Relaxed structures: In5P2As3

In In5P2As3, every In atom was replaced by Al or Ga. Each began in the structure of In5P2As3, and the atoms and the lattice relaxed within its symmetry.

Ga5P2As3 (R3m), held on the lattice of In5P2As3, relaxed in PBE (VASP):
{"group": "R3m", "cell": {"a": 4.311, "c": 52.804}, "sites": [["As", "3a", 0, 0, 0.001], ["As", "3a", 0, 0, 0.5994], ["As", "3a", 0, 0, 0.8002], ["Ga", "3a", 0, 0, 0.1508], ["Ga", "3a", 0, 0, 0.3517], ["Ga", "3a", 0, 0, 0.5483], ["Ga", "3a", 0, 0, 0.7492], ["Ga", "3a", 0, 0, 0.95], ["P", "3a", 0, 0, 0.1992], ["P", "3a", 0, 0, 0.4001]]}
